Relaxed structures: SnGeSb4Te8

One point defect at a time was put into SnGeSb4Te8: Te vacancy (site 3 of 8); Sb interstitial. The perfect cell has 28 atoms. Its lattice was held, and the atoms relaxed.

SnGeSb4Te8 (P1), relaxed in PBE (VASP):
28
Lattice="6.8975 3.0733 0.1843 -6.8975 9.22 -0.1843 1.58 -3.0733 11.4861" pbc="T T T"
Ge -6.742 9.165 0.076
Ge 0.155 6.091 0.26
Te -4.232 9.37 1.158
Te 2.665 6.296 1.342
Te -1.334 6.135 2.707
Te 5.564 3.061 2.891
Sb -1.147 2.98 3.021
Sb -1.147 9.127 3.021
Te 1.52 3.087 3.975
Te 1.52 9.234 3.975
Sb 1.316 -0.085 4.474
Sb 1.316 6.061 4.474
Te 4.097 -0.021 5.713
Te 4.097 6.125 5.713
Sn -2.574 6.117 5.871
Sn 4.323 3.043 6.055
Te 0.109 0.182 7.032
Te 0.109 6.329 7.032
Te -4.062 6.172 8.515
Te 2.836 3.098 8.699
Sb 3.098 -0.067 8.931
Sb 3.098 6.079 8.931
Te -1.119 3.112 9.653
Te 5.778 0.038 9.837
Sb -1.338 6.074 10.132
Sb 5.559 3.001 10.316
Te 1.446 0.028 11.419
Te 1.446 6.175 11.419

A neutral Te vacancy (site 3 of 8) in SnGeSb4Te8 (P1), 28-atom cell, relaxed in PBE (VASP):
27
Lattice="6.8975 3.0733 0.1843 -6.8975 9.22 -0.1843 1.58 -3.0733 11.4861" pbc="T T T"
Ge -6.617 9.205 0.016
Te -0.144 9.21 0.088
Ge 0.2 6.13 0.251
Te -4.152 9.254 1.161
Te 2.699 6.083 1.356
Te -1.304 6.145 2.677
Sb -1.184 3.123 3.032
Te 5.787 3.068 2.959
Sb -1.231 9.168 3.064
Te 1.506 9.194 3.766
Te 1.418 3.066 4.135
Sb 1.249 -0.045 4.439
Sb 1.308 6.192 4.433
Te 4.084 6.192 5.784
Sn -2.594 6.253 5.842
Sn 4.257 3.069 6.04
Te 0.001 -0.397 6.965
Te 0.052 6.386 6.981
Te -4.026 6.135 8.518
Te 2.855 3.088 8.696
Sb 3.048 6.174 8.943
Sb 3.085 0.003 8.966
Te -1.138 3.101 9.596
Te 5.745 0.036 9.885
Sb -1.251 6.138 10.136
Sb 5.553 3.116 10.288
Te 1.469 -0.007 11.408

A neutral Sb interstitial in SnGeSb4Te8 (P1), 28-atom cell, relaxed in PBE (VASP):
29
Lattice="6.8975 3.0733 0.1843 -6.8975 9.22 -0.1843 1.58 -3.0733 11.4861" pbc="T T T"
Ge 0.239 0.07 0.218
Ge 0.244 6.131 0.247
Te -4.171 9.161 1.224
Te 2.726 6.094 1.414
Te -1.316 6.174 2.748
Sb -1.157 3.103 2.871
Sb -1.241 9.201 2.891
Te 5.626 3.113 2.965
Te 1.471 3.042 4.092
Sb 1.292 0.049 4.236
Te 1.397 9.185 4.199
Sb 1.364 6.122 4.297
Sn -2.566 6.134 5.738
Te 4.079 6.151 5.719
Te 4.191 0.009 5.822
Sn 4.206 3.106 6.026
Te 0.11 0.006 7.09
Te 0.114 6.091 7.081
Sb 0.118 9.205 7.131
Te -4.095 6.163 8.492
Sb 2.95 0.039 8.717
Sb 3.121 6.141 8.721
Te 2.84 3.101 8.772
Te -1.145 3.042 9.648
Te 5.621 -0.033 10.041
Sb -1.112 6.095 10.107
Sb 5.619 3.129 10.248
Te 1.447 0.027 11.439
Te 1.487 6.152 11.418
